Relaxed structures: BaSi2

The outermost plane of Ba on both faces of a (010) film of BaSi2 was replaced by Ca, Sr or La. The film has 24 atoms in its cell. They relaxed, at the in-plane lattice that an earlier step gave it.

A (010) film of BaSi2, about 8 Å thick, relaxed in PBEsol:
24
Lattice="9.8022 0.003 0 0.001 7.171 0 0 0 19.2616" pbc="T T F"
Si 7.745 0.485 6.302
Si 2.058 6.689 6.302
Ba 4.301 1.771 6.578
Ba 5.502 5.403 6.578
Si 7.51 2.773 6.665
Si 2.293 4.401 6.665
Ba 0.475 1.817 8.321
Ba 9.329 5.357 8.321
Si 6.845 0.862 8.461
Si 2.958 6.312 8.461
Si 6.6 3.282 8.826
Si 3.203 3.892 8.826
Si 8.104 0.308 10.435
Si 1.699 6.866 10.435
Si 7.858 2.728 10.801
Si 1.945 4.446 10.801
Ba 4.427 1.77 10.941
Ba 5.376 5.403 10.941
Si 7.194 0.817 12.596
Si 2.61 6.357 12.596
Ba 0.601 1.816 12.683
Ba 9.203 5.358 12.683
Si 6.959 3.105 12.96
Si 2.844 4.069 12.96

A (010) film of BaSi2, about 8 Å thick, with Ca for the outermost Ba, relaxed in PBEsol:
24
Lattice="9.8022 0.003 0 0.001 7.171 0 0 0 19.6574" pbc="T T F"
Si 7.265 0.577 6.846
Si 2.538 6.597 6.846
Si 7.186 2.884 7.018
Si 2.617 4.29 7.018
Ca 4.367 1.76 7.216
Ca 5.436 5.414 7.216
Ba 0.523 1.877 8.15
Ba 9.28 5.297 8.15
Si 6.545 0.919 9.1
Si 3.258 6.255 9.1
Si 6.276 3.38 9.224
Si 3.527 3.794 9.224
Si 8.428 0.21 10.434
Si 1.376 6.964 10.434
Si 8.158 2.671 10.558
Si 1.645 4.503 10.558
Ba 4.379 1.71 11.507
Ba 5.424 5.464 11.507
Ca 0.535 1.827 12.442
Ca 9.269 5.347 12.442
Si 7.517 0.706 12.64
Si 2.286 6.468 12.64
Si 7.438 3.013 12.812
Si 2.365 4.161 12.812

A (010) film of BaSi2, about 8 Å thick, with Sr for the outermost Ba, relaxed in PBEsol:
24
Lattice="9.8022 0.003 0 0.001 7.171 0 0 0 19.6574" pbc="T T F"
Si 7.497 0.501 6.538
Si 2.306 6.673 6.538
Si 7.394 2.81 6.891
Si 2.409 4.364 6.891
Sr 4.321 1.784 6.968
Sr 5.482 5.39 6.968
Ba 0.433 1.813 8.395
Ba 9.37 5.361 8.395
Si 6.732 0.897 8.737
Si 3.071 6.277 8.737
Si 6.566 3.333 9.077
Si 3.237 3.841 9.077
Si 8.138 0.257 10.581
Si 1.665 6.917 10.581
Si 7.972 2.693 10.92
Si 1.832 4.481 10.92
Ba 4.468 1.774 11.262
Ba 5.335 5.4 11.262
Sr 0.58 1.803 12.69
Sr 9.223 5.371 12.69
Si 7.31 0.78 12.767
Si 2.493 6.394 12.767
Si 7.207 3.089 13.12
Si 2.596 4.085 13.12

A (010) film of BaSi2, about 8 Å thick, with La for the outermost Ba, relaxed in PBEsol:
24
Lattice="9.8022 0.003 0 0.001 7.171 0 0 0 19.6574" pbc="T T F"
Si 7.256 0.564 6.585
Si 2.547 6.61 6.585
Si 7.218 2.92 6.816
Si 2.585 4.254 6.816
La 4.306 1.787 7.118
La 5.498 5.387 7.118
Ba 0.402 1.813 8.271
Ba 9.401 5.361 8.271
Si 6.665 0.786 8.863
Si 3.138 6.388 8.863
Si 6.486 3.297 9.079
Si 3.317 3.877 9.079
Si 8.218 0.293 10.579
Si 1.586 6.881 10.579
Si 8.039 2.804 10.794
Si 1.764 4.37 10.794
Ba 4.499 1.774 11.386
Ba 5.304 5.4 11.386
La 0.596 1.8 12.539
La 9.207 5.373 12.539
Si 7.486 0.67 12.842
Si 2.318 6.504 12.842
Si 7.447 3.026 13.072
Si 2.356 4.148 13.072
